Relaxed structures: TeO2F2

In TeO2F2, every F atom was replaced by H, Cl or Br. Each began in the structure of TeO2F2, and the atoms and the lattice relaxed within its symmetry.

TeO2F2 (P4/mmm), unstable to distortion according to a learned potential, relaxed in r2SCAN+D3(BJ) (VASP) (doubtful: two programs disagree under rev-vdW-DF2):
{"group": "P4/mmm", "cell": {"a": 3.727, "c": 6.366}, "sites": [["F", "2g", 0, 0, 0.2894], ["O", "2f", 0, 0.5, 0], ["Te", "1a", 0, 0, 0]]}

TeO2F2 (P4/mmm), unstable to distortion according to a learned potential, relaxed in rev-vdW-DF2 (VASP) (doubtful: two programs disagree under rev-vdW-DF2):
{"group": "P4/mmm", "cell": {"a": 3.78, "c": 6.475}, "sites": [["F", "2g", 0, 0, 0.2892], ["O", "2f", 0, 0.5, 0], ["Te", "1a", 0, 0, 0]]}

TeO2H2 (P4/mmm), unstable to distortion according to a learned potential, relaxed in r2SCAN+D3(BJ) (VASP) (doubtful: two programs disagree under rev-vdW-DF2):
{"group": "P4/mmm", "cell": {"a": 3.983, "c": 6.738}, "sites": [["H", "2g", 0, 0, 0.4447], ["O", "2f", 0, 0.5, 0], ["Te", "1a", 0, 0, 0]]}

TeO2H2 (P4/mmm), unstable to distortion according to a learned potential, relaxed in rev-vdW-DF2 (VASP) (doubtful: two programs disagree under rev-vdW-DF2):
{"group": "P4/mmm", "cell": {"a": 4.035, "c": 7.032}, "sites": [["H", "2g", 0, 0, 0.4465], ["O", "2f", 0, 0.5, 0], ["Te", "1a", 0, 0, 0]]}

TeO2Cl2 (P4/mmm), unstable to distortion according to a learned potential, relaxed in r2SCAN+D3(BJ) (VASP):
{"group": "P4/mmm", "cell": {"a": 3.782, "c": 7.848}, "sites": [["Cl", "2g", 0, 0, 0.2943], ["O", "2f", 0, 0.5, 0], ["Te", "1a", 0, 0, 0]]}

TeO2Cl2 (P4/mmm), unstable to distortion according to a learned potential, relaxed in rev-vdW-DF2 (VASP):
{"group": "P4/mmm", "cell": {"a": 3.851, "c": 7.794}, "sites": [["Cl", "2g", 0, 0, 0.3019], ["O", "2f", 0, 0.5, 0], ["Te", "1a", 0, 0, 0]]}

TeO2Br2 (P4/mmm), unstable to distortion according to a learned potential, relaxed in r2SCAN+D3(BJ) (VASP):
{"group": "P4/mmm", "cell": {"a": 3.823, "c": 8.15}, "sites": [["Br", "2g", 0, 0, 0.3087], ["O", "2f", 0, 0.5, 0], ["Te", "1a", 0, 0, 0]]}

TeO2Br2 (P4/mmm), unstable to distortion according to a learned potential, relaxed in rev-vdW-DF2 (VASP):
{"group": "P4/mmm", "cell": {"a": 3.894, "c": 8.121}, "sites": [["Br", "2g", 0, 0, 0.3206], ["O", "2f", 0, 0.5, 0], ["Te", "1a", 0, 0, 0]]}

TeO2H2 (P4/mmm), held on the lattice of TeO2F2, relaxed in r2SCAN+D3(BJ) (VASP) (doubtful: two programs disagree under rev-vdW-DF2):
{"group": "P4/mmm", "cell": {"a": 3.727, "c": 6.366}, "sites": [["H", "2g", 0, 0, 0.2616], ["O", "2f", 0, 0.5, 0], ["Te", "1a", 0, 0, 0]]}

TeO2H2 (P4/mmm), held on the lattice of TeO2F2, relaxed in rev-vdW-DF2 (VASP) (doubtful: two programs disagree under rev-vdW-DF2):
{"group": "P4/mmm", "cell": {"a": 3.78, "c": 6.475}, "sites": [["H", "2g", 0, 0, 0.261], ["O", "2f", 0, 0.5, 0], ["Te", "1a", 0, 0, 0]]}
